Relaxed structures: NaMgAs

In NaMgAs, a fraction x of the Mg atoms was replaced by Zn. Every composition used one cell of 12 atoms with 4 of these sites, and the atoms and the lattice relaxed.

Na4Mg3ZnAs4 (I-42m), relaxed in LDA (GPAW):
{"group": "I-42m", "cell": {"a": 6.007, "c": 13.99}, "sites": [["As", "8i", 0.245, 0.245, 0.8901], ["Mg", "2b", 0, 0, 0.5], ["Mg", "4c", 0, 0.5, 0], ["Na", "8i", 0.2396, 0.2396, 0.1816], ["Zn", "2a", 0, 0, 0]]}

Na2MgZnAs2 (P-4m2), relaxed in LDA (GPAW):
{"group": "P-4m2", "cell": {"a": 4.162, "c": 7.003}, "sites": [["As", "2g", 0, 0.5, 0.7792], ["Mg", "1a", 0, 0, 0], ["Na", "2g", 0, 0.5, 0.3586], ["Zn", "1b", 0.5, 0.5, 0]]}

Na4MgZn3As4 (I-42m), relaxed in LDA (GPAW):
{"group": "I-42m", "cell": {"a": 5.822, "c": 13.914}, "sites": [["As", "8i", 0.2452, 0.2452, 0.6097], ["Mg", "2a", 0, 0, 0], ["Na", "8i", 0.245, 0.245, 0.3224], ["Zn", "2b", 0, 0, 0.5], ["Zn", "4c", 0, 0.5, 0]]}
